Relaxed structures: Cr2Pt6B

Films of Cr2Pt6B with (111) faces were cut to different thicknesses. Each has the bulk's composition, and bare surfaces. Indices refer to the conventional cell of the ordered crystal (Fm-3m). The in-plane lattice was held at the bulk's, and all atoms relaxed.

Cr2Pt6B (Fm-3m), spin-polarized, relaxed in r2SCAN:
{"group": "Fm-3m", "cell": {"a": 8.048}, "sites": [["B", "4a", 0, 0, 0], ["Cr", "8c", 0.25, 0.25, 0.25], ["Pt", "24e", 0, 0, 0.2574]]}

The (111) surface of Cr2Pt6B (Fm-3m), 4.6 Å film, spin-polarized, relaxed in PBEsol:
9
Lattice="5.649 0 0 -2.8245 4.8922 0 0 0 15.3775" pbc="T T F"
Pt -1.37 2.471 6.402
Pt 1.37 2.471 6.402
Pt 0 4.843 6.402
Cr 0 0 6.883
B 2.824 1.631 7.689
Cr 0 3.261 8.495
Pt 1.37 0.791 8.976
Pt 4.279 0.791 8.976
Pt 2.824 3.31 8.976

The (111) surface of Cr2Pt6B (Fm-3m), 4.6 Å film, spin-polarized, relaxed in r2SCAN:
9
Lattice="5.6909 0 0 -2.8455 4.9285 0 0 0 15.3775" pbc="T T F"
Pt -1.389 2.484 6.367
Pt 1.389 2.484 6.367
Pt 0 4.89 6.367
Cr 0 0 6.913
B 2.845 1.643 7.689
Cr 0 3.286 8.464
Pt 1.389 0.802 9.011
Pt 4.302 0.802 9.011
Pt 2.845 3.324 9.011

The (111) surface of Cr2Pt6B (Fm-3m), 9.2 Å film, spin-polarized, relaxed in PBEsol:
18
Lattice="5.649 0 0 -2.8245 4.8922 0 0 0 19.9899" pbc="T T F"
Pt -1.326 2.496 6.512
Pt 1.326 2.496 6.512
Pt 0 4.792 6.512
Cr 0 0 6.634
B 2.824 1.631 7.612
Cr 0 3.261 8.785
Pt 1.383 0.799 8.893
Pt 4.266 0.799 8.893
Pt 2.824 3.295 8.893
Pt 0 1.597 11.097
Pt -1.441 4.094 11.097
Pt 1.441 4.094 11.097
Cr 2.824 1.631 11.205
B 0 3.261 12.378
Cr 0 0 13.356
Pt 2.824 0.1 13.478
Pt 1.499 2.396 13.478
Pt 4.15 2.396 13.478

The (111) surface of Cr2Pt6B (Fm-3m), 9.2 Å film, spin-polarized, relaxed in r2SCAN:
18
Lattice="5.6909 0 0 -2.8455 4.9285 0 0 0 19.9899" pbc="T T F"
Cr 0 0 6.548
Pt -1.341 2.511 6.477
Pt 1.341 2.511 6.477
Pt 0 4.834 6.477
B 2.845 1.643 7.589
Cr 0 3.286 8.795
Pt 1.394 0.805 8.878
Pt 4.297 0.805 8.878
Pt 2.845 3.319 8.878
Pt 0 1.609 11.112
Pt -1.452 4.124 11.112
Pt 1.452 4.124 11.112
Cr 2.845 1.643 11.195
B 0 3.286 12.401
Cr 0 0 13.442
Pt 2.845 0.094 13.513
Pt 1.505 2.417 13.513
Pt 4.186 2.417 13.513

The (111) surface of Cr2Pt6B (Fm-3m), 13.8 Å film, spin-polarized, relaxed in PBEsol:
27
Lattice="5.649 0 0 -2.8245 4.8922 0 0 0 24.6022" pbc="T T F"
Pt -1.327 2.495 6.512
Pt 1.327 2.495 6.512
Pt 0 4.794 6.512
Cr 0 0 6.624
B 2.824 1.631 7.613
Cr 0 3.261 8.785
Pt 1.38 0.797 8.896
Pt 4.269 0.797 8.896
Pt 2.824 3.299 8.896
Pt 0 1.582 11.115
Cr 2.824 1.631 11.15
Pt -1.455 4.101 11.115
Pt 1.455 4.101 11.115
B 0 3.261 12.301
Cr 0 0 13.453
Pt 2.824 0.049 13.487
Pt 1.455 2.422 13.487
Pt 4.194 2.422 13.487
Pt 1.445 0.834 15.707
Pt 4.204 0.834 15.707
Pt 2.824 3.224 15.707
Cr 0 3.261 15.818
B 0 0 16.989
Cr 2.824 1.631 17.978
Pt 0 1.729 18.091
Pt -1.327 4.028 18.091
Pt 1.327 4.028 18.091

The (111) surface of Cr2Pt6B (Fm-3m), 13.8 Å film, spin-polarized, relaxed in r2SCAN:
27
Lattice="5.6909 0 0 -2.8455 4.9285 0 0 0 24.6022" pbc="T T F"
Cr 0 0 6.536
Pt -1.34 2.512 6.461
Pt 1.34 2.512 6.461
Pt 0 4.833 6.461
B 2.845 1.643 7.571
Cr 0 3.286 8.78
Pt 1.392 0.804 8.864
Pt 4.299 0.804 8.864
Pt 2.845 3.321 8.864
Pt 0 1.594 11.109
Cr 2.845 1.643 11.131
Pt -1.465 4.131 11.109
Pt 1.465 4.131 11.109
B 0 3.286 12.301
Cr 0 0 13.472
Pt 2.845 0.049 13.493
Pt 1.465 2.44 13.493
Pt 4.226 2.44 13.493
Pt 1.454 0.839 15.738
Pt 4.237 0.839 15.738
Pt 2.845 3.25 15.738
Cr 0 3.286 15.822
B 0 0 17.031
Cr 2.845 1.643 18.066
Pt 0 1.738 18.141
Pt -1.34 4.059 18.141
Pt 1.34 4.059 18.141

The (111) surface of Cr2Pt6B (Fm-3m), 18.4 Å film, spin-polarized, relaxed in PBEsol:
36
Lattice="5.649 0 0 -2.8245 4.8922 0 0 0 29.2146" pbc="T T F"
Pt -1.327 2.495 6.509
Pt 1.327 2.495 6.509
Pt 0 4.794 6.509
Cr 0 0 6.624
B 2.824 1.631 7.611
Cr 0 3.261 8.783
Pt 1.38 0.797 8.894
Pt 4.269 0.797 8.894
Pt 2.824 3.299 8.894
Pt 0 1.584 11.115
Cr 2.824 1.631 11.142
Pt -1.453 4.1 11.115
Pt 1.453 4.1 11.115
B 0 3.261 12.304
Cr 0 0 13.447
Pt 2.824 0.052 13.491
Pt 1.457 2.42 13.491
Pt 4.192 2.42 13.491
Pt 1.457 0.841 15.724
Pt 4.192 0.841 15.724
Pt 2.824 3.21 15.724
Cr 0 3.261 15.767
B 0 0 16.911
Cr 2.824 1.631 18.072
Pt 0 1.677 18.1
Pt -1.372 4.053 18.1
Pt 1.372 4.053 18.1
Pt -1.38 2.465 20.32
Pt 1.38 2.465 20.32
Pt 0 4.855 20.32
Cr 0 0 20.432
B 2.824 1.631 21.604
Cr 0 3.261 22.591
Pt 1.327 0.766 22.706
Pt 4.322 0.766 22.706
Pt 2.824 3.359 22.706

The (111) surface of Cr2Pt6B (Fm-3m), 18.4 Å film, spin-polarized, relaxed in r2SCAN:
36
Lattice="5.6909 0 0 -2.8455 4.9285 0 0 0 29.2146" pbc="T T F"
Pt -1.34 2.512 6.44
Pt 1.34 2.512 6.44
Pt 0 4.833 6.44
Cr 0 0 6.519
B 2.845 1.643 7.551
Pt 1.392 0.804 8.844
Pt 4.299 0.804 8.844
Cr 0 3.286 8.759
Pt 2.845 3.321 8.844
Pt 0 1.597 11.089
Cr 2.845 1.643 11.111
Pt -1.463 4.13 11.089
Pt 1.463 4.13 11.089
B 0 3.286 12.284
Cr 0 0 13.446
Pt 2.845 0.05 13.479
Pt 1.466 2.439 13.479
Pt 4.225 2.439 13.479
Pt 1.466 0.847 15.736
Pt 4.225 0.847 15.736
Pt 2.845 3.235 15.736
Cr 0 3.286 15.769
B 0 0 16.93
Cr 2.845 1.643 18.103
Pt 0 1.689 18.126
Pt -1.383 4.084 18.126
Pt 1.383 4.084 18.126
Pt -1.392 2.482 20.37
Pt 1.392 2.482 20.37
Pt 0 4.893 20.37
Cr 0 0 20.456
B 2.845 1.643 21.664
Cr 0 3.286 22.696
Pt 1.34 0.774 22.775
Pt 4.351 0.774 22.775
Pt 2.845 3.381 22.775
